Monoclinic Na6LiAgS4 from first principles

The starting structure is that of Na3AgS2 (Ibam), with half of the Ag replaced by Li in one ordered arrangement.

PBEsol: plane-wave DFT (VASP), gave the structure
HSE06@PBE: hybrid DFT (GPAW), at the PBEsol geometry
PET-OMat-S: machine-learned potential, relaxed for itself

Computing times, on virtual CPUs of a shared server
Method | k-points | One run
PBEsol (VASP) | 4×4×4 | not given
HSE06@PBE (GPAW) | 2×2×2 | 85 s on 2 CPUs
PET-OMat-S | n/a | under 1 s on 1 CPU
One run is the wall time to compute the 12-atom cell from scratch, at fixed geometry with those k-points, plus any analysis of its bands, orbitals and charges, which differs between methods.

The formation energy's elemental references include the S8 molecule.

The crystal is monoclinic (C2/m). Its primitive cell in extended XYZ format, in Å:
12
Lattice="-6.2509 -3.1897 -3.3975 -6.2509 -3.1897 3.3975 -0.1075 6.38 0" pbc="T T T"
Li 0 0 0
Na -6.305 0 -1.698
Na -6.305 0 1.698
Na -9.247 -3.155 -1.655
Na -3.362 3.155 -1.655
Na -3.362 3.155 1.655
Na -9.247 -3.155 1.655
S -7.97 1.492 0
S -10.971 -1.653 0
S -1.638 1.653 0
S -4.639 -1.491 0
Ag -6.251 -3.19 0

Band gap (eV): PBEsol gives 2.35, HSE06@PBE gives 3.44
Formation energy (eV/atom): PBEsol gives −0.962, PET-OMat-S gives −0.990
Volume per atom (Å³): PBEsol gives 22.78, PET-OMat-S gives 23.55
Bulk modulus (GPa): PET-OMat-S gives 28
Harmonic-mean electron mass (m_e): PBEsol gives 0.347

In PBEsol the gap is indirect; the valence edge is mainly S p and Ag d; the conduction edge is mainly S s, Na s and Ag d.

At 0 K, PET-OMat-S finds no imaginary vibration in a supercell of 24 atoms.